Relaxed structures: Sr5In3

In Sr5In3, one In atom in 12 (site 1 of 3) was replaced by Cd or Sn. All runs used one cell of 32 atoms, in which the atoms and the lattice relaxed.

Sr5In3 (Fmmm), relaxed in r2SCAN+rVV10:
{"group": "Fmmm", "cell": {"a": 12.381, "b": 12.387, "c": 16.286}, "sites": [["In", "8f", 0.25, 0.25, 0.25], ["In", "8g", 0.1141, 0, 0], ["In", "8h", 0, 0.1143, 0.5], ["Sr", "8e", 0.25, 0.25, 0], ["Sr", "16m", 0, 0.1771, 0.1448], ["Sr", "16n", 0.177, 0, 0.3553]]}

Cd substituting for In (site 1 of 3) in Sr5In3 (Fmmm), 1 in 12, relaxed in r2SCAN:
{"group": "C222", "cell": {"a": 12.463, "b": 16.399, "c": 12.466}, "sites": [["Cd", "2c", 0, 0.5, 0.5], ["In", "2a", 0, 0, 0], ["In", "2b", 0, 0.5, 0], ["In", "2d", 0, 0, 0.5], ["In", "4k", 0.25, 0.25, 0.1348], ["In", "4k", 0.25, 0.25, 0.3645], ["In", "8l", 0.1354, 0.2516, 0.7498], ["Sr", "4g", 0, 0.2481, 0], ["Sr", "4h", 0, 0.2485, 0.5], ["Sr", "8l", 0.0738, 0.1053, 0.2502], ["Sr", "8l", 0.0745, 0.3934, 0.2465], ["Sr", "8l", 0.2466, 0.1062, 0.5742], ["Sr", "8l", 0.2494, 0.3946, 0.926]]}

Cd substituting for In (site 1 of 3) in Sr5In3 (Fmmm), 1 in 12, relaxed in PBEsol:
{"group": "C222", "cell": {"a": 12.256, "b": 16.159, "c": 12.259}, "sites": [["Cd", "2c", 0, 0.5, 0.5], ["In", "2a", 0, 0, 0], ["In", "2b", 0, 0.5, 0], ["In", "2d", 0, 0, 0.5], ["In", "4k", 0.25, 0.25, 0.1326], ["In", "4k", 0.25, 0.25, 0.367], ["In", "8l", 0.133, 0.2516, 0.75], ["Sr", "4g", 0, 0.2486, 0], ["Sr", "4h", 0, 0.248, 0.5], ["Sr", "8l", 0.0759, 0.104, 0.25], ["Sr", "8l", 0.0769, 0.3949, 0.2474], ["Sr", "8l", 0.2473, 0.1047, 0.5765], ["Sr", "8l", 0.2498, 0.396, 0.9239]]}

Cd substituting for In (site 1 of 3) in Sr5In3 (Fmmm), 1 in 12, relaxed in r2SCAN+rVV10:
{"group": "C222", "cell": {"a": 12.405, "b": 16.236, "c": 12.409}, "sites": [["Cd", "2c", 0, 0.5, 0.5], ["In", "2a", 0, 0, 0], ["In", "2b", 0, 0.5, 0], ["In", "2d", 0, 0, 0.5], ["In", "4k", 0.25, 0.25, 0.1343], ["In", "4k", 0.25, 0.25, 0.3652], ["In", "8l", 0.1348, 0.2516, 0.7498], ["Sr", "4g", 0, 0.2484, 0], ["Sr", "4h", 0, 0.2481, 0.5], ["Sr", "8l", 0.0745, 0.1049, 0.2501], ["Sr", "8l", 0.0752, 0.394, 0.247], ["Sr", "8l", 0.247, 0.1056, 0.5748], ["Sr", "8l", 0.2496, 0.3951, 0.9254]]}

Cd substituting for In (site 1 of 3) in Sr5In3 (Fmmm), 1 in 12, relaxed in HISS:
{"group": "C222", "cell": {"a": 12.537, "b": 16.546, "c": 12.536}, "sites": [["Cd", "2c", 0, 0.5, 0.5], ["In", "2a", 0, 0, 0], ["In", "2b", 0, 0.5, 0], ["In", "2d", 0, 0, 0.5], ["In", "4k", 0.25, 0.25, 0.1366], ["In", "4k", 0.25, 0.25, 0.3627], ["In", "8l", 0.1375, 0.252, 0.75], ["Sr", "4g", 0, 0.248, 0], ["Sr", "4h", 0, 0.2494, 0.5], ["Sr", "8l", 0.0721, 0.1059, 0.2504], ["Sr", "8l", 0.0732, 0.3927, 0.245], ["Sr", "8l", 0.2452, 0.107, 0.5731], ["Sr", "8l", 0.2491, 0.3942, 0.9277]]}

Cd substituting for In (site 1 of 3) in Sr5In3 (Fmmm), 1 in 12, relaxed in HSE06:
{"group": "C222", "cell": {"a": 12.521, "b": 16.534, "c": 12.519}, "sites": [["Cd", "2c", 0, 0.5, 0.5], ["In", "2a", 0, 0, 0], ["In", "2b", 0, 0.5, 0], ["In", "2d", 0, 0, 0.5], ["In", "4k", 0.25, 0.25, 0.1356], ["In", "4k", 0.25, 0.25, 0.3636], ["In", "8l", 0.1363, 0.2521, 0.75], ["Sr", "4g", 0, 0.2479, 0], ["Sr", "4h", 0, 0.2494, 0.5], ["Sr", "8l", 0.0731, 0.1055, 0.2504], ["Sr", "8l", 0.0743, 0.3932, 0.2453], ["Sr", "8l", 0.2453, 0.1066, 0.574], ["Sr", "8l", 0.2492, 0.3946, 0.9267]]}

Sn substituting for In (site 1 of 3) in Sr5In3 (Fmmm), 1 in 12, relaxed in r2SCAN:
{"group": "C222", "cell": {"a": 12.442, "b": 16.344, "c": 12.448}, "sites": [["In", "2a", 0, 0, 0], ["In", "2b", 0, 0.5, 0], ["In", "2d", 0, 0, 0.5], ["In", "4k", 0.25, 0.25, 0.1364], ["In", "4k", 0.25, 0.25, 0.3641], ["In", "8l", 0.1364, 0.25, 0.7498], ["Sn", "2c", 0, 0.5, 0.5], ["Sr", "4g", 0, 0.2525, 0], ["Sr", "4h", 0, 0.2479, 0.5], ["Sr", "8l", 0.0713, 0.1063, 0.2492], ["Sr", "8l", 0.0728, 0.3938, 0.2539], ["Sr", "8l", 0.2471, 0.3937, 0.5714], ["Sr", "8l", 0.248, 0.1061, 0.9281]]}

Sn substituting for In (site 1 of 3) in Sr5In3 (Fmmm), 1 in 12, relaxed in PBEsol:
{"group": "C222", "cell": {"a": 12.246, "b": 16.109, "c": 12.251}, "sites": [["In", "2a", 0, 0, 0], ["In", "2b", 0, 0.5, 0], ["In", "2d", 0, 0, 0.5], ["In", "4k", 0.25, 0.25, 0.134], ["In", "4k", 0.25, 0.25, 0.3663], ["In", "8l", 0.1342, 0.2499, 0.7498], ["Sn", "2c", 0, 0.5, 0.5], ["Sr", "4g", 0, 0.2521, 0], ["Sr", "4h", 0, 0.2492, 0.5], ["Sr", "8l", 0.0739, 0.1049, 0.2495], ["Sr", "8l", 0.0751, 0.3955, 0.2536], ["Sr", "8l", 0.2473, 0.3955, 0.5739], ["Sr", "8l", 0.2484, 0.1044, 0.9255]]}

Sn substituting for In (site 1 of 3) in Sr5In3 (Fmmm), 1 in 12, relaxed in r2SCAN+rVV10:
{"group": "C222", "cell": {"a": 12.38, "b": 16.212, "c": 12.385}, "sites": [["In", "2a", 0, 0, 0], ["In", "2b", 0, 0.5, 0], ["In", "2d", 0, 0, 0.5], ["In", "4k", 0.25, 0.25, 0.1359], ["In", "4k", 0.25, 0.25, 0.3647], ["In", "8l", 0.1359, 0.25, 0.7498], ["Sn", "2c", 0, 0.5, 0.5], ["Sr", "4g", 0, 0.2523, 0], ["Sr", "4h", 0, 0.2487, 0.5], ["Sr", "8l", 0.0719, 0.1058, 0.2494], ["Sr", "8l", 0.0735, 0.3945, 0.2537], ["Sr", "8l", 0.2473, 0.3944, 0.5722], ["Sr", "8l", 0.2482, 0.1055, 0.9274]]}

Sn substituting for In (site 1 of 3) in Sr5In3 (Fmmm), 1 in 12, relaxed in HISS:
{"group": "C222", "cell": {"a": 12.517, "b": 16.433, "c": 12.521}, "sites": [["In", "2a", 0, 0, 0], ["In", "2b", 0, 0.5, 0], ["In", "2d", 0, 0, 0.5], ["In", "4k", 0.25, 0.25, 0.138], ["In", "4k", 0.25, 0.25, 0.3624], ["In", "8l", 0.138, 0.2499, 0.7495], ["Sn", "2c", 0, 0.5, 0.5], ["Sr", "4g", 0, 0.2515, 0], ["Sr", "4h", 0, 0.2479, 0.5], ["Sr", "8l", 0.0702, 0.1066, 0.2492], ["Sr", "8l", 0.0714, 0.3931, 0.2542], ["Sr", "8l", 0.2468, 0.3933, 0.5697], ["Sr", "8l", 0.2479, 0.1065, 0.9291]]}

Sn substituting for In (site 1 of 3) in Sr5In3 (Fmmm), 1 in 12, relaxed in HSE06:
{"group": "C222", "cell": {"a": 12.499, "b": 16.436, "c": 12.503}, "sites": [["In", "2a", 0, 0, 0], ["In", "2b", 0, 0.5, 0], ["In", "2d", 0, 0, 0.5], ["In", "4k", 0.25, 0.25, 0.1369], ["In", "4k", 0.25, 0.25, 0.3633], ["In", "8l", 0.1371, 0.2499, 0.7496], ["Sn", "2c", 0, 0.5, 0.5], ["Sr", "4g", 0, 0.2516, 0], ["Sr", "4h", 0, 0.2481, 0.5], ["Sr", "8l", 0.0712, 0.1061, 0.2492], ["Sr", "8l", 0.0724, 0.3937, 0.2541], ["Sr", "8l", 0.2469, 0.3938, 0.5707], ["Sr", "8l", 0.2479, 0.1059, 0.9282]]}
